Relaxed structures: Ga2AlAsP2

In Ga2AlAsP2, every P atom was replaced by N or Sb. Each began in the structure of Ga2AlAsP2, and the atoms and the lattice relaxed within its symmetry.

Ga2AlAsP2 (C2221), relaxed in r2SCAN (our DFT code):
{"group": "C222_1", "cell": {"a": 5.53, "b": 16.582, "c": 5.529}, "sites": [["Al", "4a", 0.2399, 0, 0.5], ["As", "4b", 0, 0.4155, 0.75], ["Ga", "8c", 0.2458, 0.1688, 0.9922], ["P", "4b", 0, 0.0841, 0.75], ["P", "4b", 0, 0.2491, 0.25]]}

Ga2AlAsP2 (C2221), relaxed in rev-vdW-DF2 (CP2K):
{"group": "C222_1", "cell": {"a": 5.583, "b": 16.732, "c": 5.578}, "sites": [["Al", "4a", 0.239, 0.5, 0], ["As", "4b", 0, 0.0839, 0.75], ["Ga", "8c", 0.2445, 0.3314, 0.5066], ["P", "4b", 0, 0.2505, 0.25], ["P", "4b", 0, 0.4165, 0.75]]}

Ga2AlAsN2 (C2221), relaxed in PBEsol (our DFT code):
{"group": "C222_1", "cell": {"a": 4.878, "b": 14.265, "c": 4.913}, "sites": [["Al", "4a", 0.1697, 0, 0.5], ["As", "4b", 0, 0.4134, 0.75], ["Ga", "8c", 0.2291, 0.1779, 0.9588], ["N", "4b", 0, 0.0865, 0.75], ["N", "4b", 0, 0.2452, 0.25]]}

Ga2AlAsN2 (C2221), relaxed in rev-vdW-DF2 (CP2K):
{"group": "C222_1", "cell": {"a": 4.95, "b": 14.428, "c": 4.957}, "sites": [["Al", "4a", 0.1735, 0, 0.5], ["As", "4b", 0, 0.4133, 0.75], ["Ga", "8c", 0.2296, 0.1773, 0.9569], ["N", "4b", 0, 0.0842, 0.75], ["N", "4b", 0, 0.2449, 0.25]]}

Ga2AlSb2As (C2221), relaxed in PBEsol (our DFT code):
{"group": "C222_1", "cell": {"a": 5.98, "b": 17.846, "c": 5.975}, "sites": [["Al", "4a", 0.2292, 0, 0.5], ["As", "4b", 0, 0.0802, 0.75], ["Ga", "8c", 0.24, 0.163, 0.9808], ["Sb", "4b", 0, 0.2474, 0.25], ["Sb", "4b", 0, 0.4169, 0.75]]}

Ga2AlSb2As (C2221), relaxed in rev-vdW-DF2 (CP2K):
{"group": "C222_1", "cell": {"a": 6.075, "b": 18.131, "c": 6.071}, "sites": [["Al", "4a", 0.2281, 0.5, 0], ["As", "4b", 0, 0.4202, 0.75], ["Ga", "8c", 0.2405, 0.3372, 0.5159], ["Sb", "4b", 0, 0.0817, 0.75], ["Sb", "4b", 0, 0.2519, 0.25]]}
